Relaxed structures: IrPdNi2Si2

In IrPdNi2Si2, a fraction x of the Ni atoms was replaced by Co. Every composition used one cell of 12 atoms with 4 of these sites, and the atoms and the lattice relaxed.

IrPdNi2Si2 (P4mm), relaxed in PBEsol (our DFT code):
{"group": "P4mm", "cell": {"a": 3.483, "c": 6.052}, "sites": [["Ir", "1b", 0.5, 0.5, 0.3598], ["Ni", "2c", 0, 0.5, 0.9998], ["Pd", "1a", 0, 0, 0.6375], ["Si", "1a", 0, 0, 0.2483], ["Si", "1b", 0.5, 0.5, 0.7513]]}

IrPdNi2Si2 (P4mm), relaxed in LDA (VASP):
{"group": "P4mm", "cell": {"a": 3.464, "c": 6.019}, "sites": [["Ir", "1a", 0, 0, 0.3597], ["Ni", "2c", 0, 0.5, 0.9996], ["Pd", "1b", 0.5, 0.5, 0.638], ["Si", "1a", 0, 0, 0.7524], ["Si", "1b", 0.5, 0.5, 0.2473]]}

IrPdNi2Si2 (P4mm), relaxed in OFR2 (VASP):
{"group": "P4mm", "cell": {"a": 3.491, "c": 6.045}, "sites": [["Ir", "1b", 0.5, 0.5, 0.3596], ["Ni", "2c", 0, 0.5, 0.9997], ["Pd", "1a", 0, 0, 0.6377], ["Si", "1a", 0, 0, 0.248], ["Si", "1b", 0.5, 0.5, 0.7518]]}

IrPdNi2Si2 (P4mm), relaxed in r2SCAN+rVV10 (our DFT code):
{"group": "P4mm", "cell": {"a": 3.485, "c": 6.044}, "sites": [["Ir", "1a", 0, 0, 0.3596], ["Ni", "2c", 0, 0.5, 0.9998], ["Pd", "1b", 0.5, 0.5, 0.6377], ["Si", "1a", 0, 0, 0.7517], ["Si", "1b", 0.5, 0.5, 0.2479]]}

IrPdNi2Si2 (P4mm), relaxed in HSE06 (our DFT code):
{"group": "P4mm", "cell": {"a": 3.477, "c": 6.061}, "sites": [["Ir", "1b", 0.5, 0.5, 0.3613], ["Ni", "2c", 0, 0.5, 0.9998], ["Pd", "1a", 0, 0, 0.6361], ["Si", "1a", 0, 0, 0.2465], ["Si", "1b", 0.5, 0.5, 0.7532]]}

IrPdNi2Si2 (P4mm), relaxed in HSE12 (our DFT code):
{"group": "P4mm", "cell": {"a": 3.468, "c": 6.051}, "sites": [["Ir", "1a", 0, 0, 0.3614], ["Ni", "2c", 0, 0.5, 0.9997], ["Pd", "1b", 0.5, 0.5, 0.636], ["Si", "1a", 0, 0, 0.7538], ["Si", "1b", 0.5, 0.5, 0.2459]]}

IrPdNi2Si2 (P4mm), relaxed in vdW-DF-cx (SIESTA):
{"group": "P4mm", "cell": {"a": 3.499, "c": 6.112}, "sites": [["Ir", "1a", 0, 0, 0.3602], ["Ni", "2c", 0, 0.5, 0.9998], ["Pd", "1b", 0.5, 0.5, 0.6373], ["Si", "1a", 0, 0, 0.7507], ["Si", "1b", 0.5, 0.5, 0.2489]]}

Ir2Pd2CoNi3Si4 (Fmm2), relaxed in PBEsol (our DFT code):
{"group": "Fmm2", "cell": {"a": 6.944, "b": 6.996, "c": 12.081}, "sites": [["Co", "4a", 0, 0, 0.2464], ["Ir", "8d", 0.2302, 0, 0.5699], ["Ni", "4a", 0, 0, 0.7533], ["Ni", "8b", 0.25, 0.25, 0.2503], ["Pd", "8c", 0, 0.2369, 0.9316], ["Si", "8c", 0, 0.2431, 0.1268], ["Si", "8d", 0.2385, 0, 0.3734]]}

Ir2Pd2CoNi3Si4 (Fmm2), relaxed in r2SCAN+rVV10 (our DFT code):
{"group": "Fmm2", "cell": {"a": 6.948, "b": 6.999, "c": 12.072}, "sites": [["Co", "4a", 0, 0, 0.2462], ["Ir", "8d", 0.2299, 0, 0.5699], ["Ni", "4a", 0, 0, 0.7534], ["Ni", "8b", 0.25, 0.25, 0.2503], ["Pd", "8c", 0, 0.237, 0.9316], ["Si", "8c", 0, 0.2436, 0.1269], ["Si", "8d", 0.2386, 0, 0.3732]]}

IrPdCoNiSi2 (Pmm2), relaxed in r2SCAN (our DFT code):
{"group": "Pmm2", "cell": {"a": 3.507, "b": 3.513, "c": 5.997}, "sites": [["Co", "1a", 0, 0, 0.9991], ["Ir", "1b", 0, 0.5, 0.6407], ["Ni", "1d", 0.5, 0.5, 0.9995], ["Pd", "1c", 0.5, 0, 0.3635], ["Si", "1b", 0, 0.5, 0.2445], ["Si", "1c", 0.5, 0, 0.7561]]}

IrPdCoNiSi2 (Pmm2), relaxed in PBEsol (our DFT code):
{"group": "Pmm2", "cell": {"a": 3.495, "b": 3.501, "c": 5.988}, "sites": [["Co", "1b", 0, 0.5, 0.9992], ["Ir", "1a", 0, 0, 0.6409], ["Ni", "1c", 0.5, 0, 0.9995], ["Pd", "1d", 0.5, 0.5, 0.3631], ["Si", "1a", 0, 0, 0.245], ["Si", "1d", 0.5, 0.5, 0.7557]]}

IrPdCoNiSi2 (Pmm2), relaxed in LDA (VASP):
{"group": "Pmm2", "cell": {"a": 3.477, "b": 3.482, "c": 5.956}, "sites": [["Co", "1b", 0, 0.5, 0.9995], ["Ir", "1a", 0, 0, 0.6409], ["Ni", "1c", 0.5, 0, 0.9998], ["Pd", "1d", 0.5, 0.5, 0.3626], ["Si", "1a", 0, 0, 0.244], ["Si", "1d", 0.5, 0.5, 0.7566]]}

IrPdCoNiSi2 (Pmm2), relaxed in OFR2 (VASP):
{"group": "Pmm2", "cell": {"a": 3.502, "b": 3.507, "c": 5.984}, "sites": [["Co", "1a", 0, 0, 0.9993], ["Ir", "1b", 0, 0.5, 0.6409], ["Ni", "1d", 0.5, 0.5, 0.9997], ["Pd", "1c", 0.5, 0, 0.363], ["Si", "1b", 0, 0.5, 0.2445], ["Si", "1c", 0.5, 0, 0.7559]]}

IrPdCoNiSi2 (Pmm2), relaxed in r2SCAN+rVV10 (our DFT code):
{"group": "Pmm2", "cell": {"a": 3.495, "b": 3.502, "c": 5.987}, "sites": [["Co", "1b", 0, 0.5, 0.9992], ["Ir", "1a", 0, 0, 0.6408], ["Ni", "1c", 0.5, 0, 0.9995], ["Pd", "1d", 0.5, 0.5, 0.3633], ["Si", "1a", 0, 0, 0.2447], ["Si", "1d", 0.5, 0.5, 0.7559]]}

IrPdCoNiSi2 (Pmm2), relaxed in HSE06 (our DFT code):
{"group": "Pmm2", "cell": {"a": 3.481, "b": 3.486, "c": 6.014}, "sites": [["Co", "1b", 0, 0.5, 0.9987], ["Ir", "1a", 0, 0, 0.6386], ["Ni", "1c", 0.5, 0, 0.9996], ["Pd", "1d", 0.5, 0.5, 0.366], ["Si", "1a", 0, 0, 0.2428], ["Si", "1d", 0.5, 0.5, 0.7577]]}

IrPdCoNiSi2 (Pmm2), relaxed in HSE12 (our DFT code):
{"group": "Pmm2", "cell": {"a": 3.474, "b": 3.474, "c": 6.005}, "sites": [["Co", "1b", 0, 0.5, 0.9985], ["Ir", "1a", 0, 0, 0.6384], ["Ni", "1c", 0.5, 0, 0.9996], ["Pd", "1d", 0.5, 0.5, 0.3664], ["Si", "1a", 0, 0, 0.2422], ["Si", "1d", 0.5, 0.5, 0.7583]]}

IrPdCoNiSi2 (Pmm2), relaxed in vdW-DF-cx (SIESTA):
{"group": "Pmm2", "cell": {"a": 3.507, "b": 3.515, "c": 6.059}, "sites": [["Co", "1a", 0, 0, 0.9994], ["Ir", "1b", 0, 0.5, 0.6403], ["Ni", "1d", 0.5, 0.5, 0.9996], ["Pd", "1c", 0.5, 0, 0.3634], ["Si", "1b", 0, 0.5, 0.246], ["Si", "1c", 0.5, 0, 0.7547]]}

Ir2Pd2Co3NiSi4 (Fmm2), relaxed in PBEsol (our DFT code):
{"group": "Fmm2", "cell": {"a": 7.02, "b": 7.027, "c": 11.886}, "sites": [["Co", "4a", 0, 0, 0.7539], ["Co", "8b", 0.25, 0.25, 0.2505], ["Ir", "8d", 0.2413, 0, 0.4285], ["Ni", "4a", 0, 0, 0.2475], ["Pd", "8c", 0, 0.2465, 0.0689], ["Si", "8c", 0, 0.2483, 0.8716], ["Si", "8d", 0.2437, 0, 0.6281]]}

Ir2Pd2Co3NiSi4 (Fmm2), relaxed in r2SCAN+rVV10 (our DFT code):
{"group": "Fmm2", "cell": {"a": 7.025, "b": 7.035, "c": 11.869}, "sites": [["Co", "4a", 0, 0, 0.7548], ["Co", "8b", 0.25, 0.25, 0.2506], ["Ir", "8d", 0.2398, 0, 0.4284], ["Ni", "4a", 0, 0, 0.2469], ["Pd", "8c", 0, 0.2462, 0.0687], ["Si", "8c", 0, 0.2486, 0.8712], ["Si", "8d", 0.2429, 0, 0.6285]]}

IrPdCo2Si2 (P4mm), spin-polarized, relaxed in r2SCAN (our DFT code):
{"group": "P4mm", "cell": {"a": 3.529, "c": 5.998}, "sites": [["Co", "2c", 0, 0.5, 0.0038], ["Ir", "1b", 0.5, 0.5, 0.3529], ["Pd", "1a", 0, 0, 0.6376], ["Si", "1a", 0, 0, 0.2468], ["Si", "1b", 0.5, 0.5, 0.7515]]}

IrPdCo2Si2 (P4mm), spin-polarized, relaxed in PBEsol (our DFT code):
{"group": "P4mm", "cell": {"a": 3.516, "c": 5.924}, "sites": [["Co", "2c", 0, 0.5, 0.0018], ["Ir", "1b", 0.5, 0.5, 0.3551], ["Pd", "1a", 0, 0, 0.6386], ["Si", "1a", 0, 0, 0.2429], ["Si", "1b", 0.5, 0.5, 0.7564]]}

IrPdCo2Si2 (P4mm), spin-polarized, relaxed in LDA (VASP) (doubtful):
{"group": "P4mm", "cell": {"a": 3.5, "c": 5.88}, "sites": [["Co", "2c", 0, 0.5, 0.0014], ["Ir", "1a", 0, 0, 0.355], ["Pd", "1b", 0.5, 0.5, 0.6394], ["Si", "1a", 0, 0, 0.7579], ["Si", "1b", 0.5, 0.5, 0.2416]]}

IrPdCo2Si2 (P4mm), spin-polarized, relaxed in r2SCAN+rVV10 (our DFT code):
{"group": "P4mm", "cell": {"a": 3.518, "c": 5.986}, "sites": [["Co", "2c", 0, 0.5, 0.0037], ["Ir", "1b", 0.5, 0.5, 0.353], ["Pd", "1a", 0, 0, 0.6377], ["Si", "1a", 0, 0, 0.2468], ["Si", "1b", 0.5, 0.5, 0.7516]]}

IrPdCo2Si2 (P4mm), spin-polarized, relaxed in HSE06 (our DFT code) (doubtful):
{"group": "P4mm", "cell": {"a": 3.478, "c": 6.38}, "sites": [["Co", "2c", 0, 0.5, 0.0057], ["Ir", "1a", 0, 0, 0.3603], ["Pd", "1b", 0.5, 0.5, 0.6347], ["Si", "1a", 0, 0, 0.7263], ["Si", "1b", 0.5, 0.5, 0.2639]]}

IrPdCo2Si2 (P4mm), spin-polarized, relaxed in HSE12 (our DFT code) (doubtful):
{"group": "P4mm", "cell": {"a": 3.475, "c": 6.421}, "sites": [["Co", "2c", 0, 0.5, 0.0051], ["Ir", "1a", 0, 0, 0.3619], ["Pd", "1b", 0.5, 0.5, 0.6358], ["Si", "1a", 0, 0, 0.7222], ["Si", "1b", 0.5, 0.5, 0.2665]]}
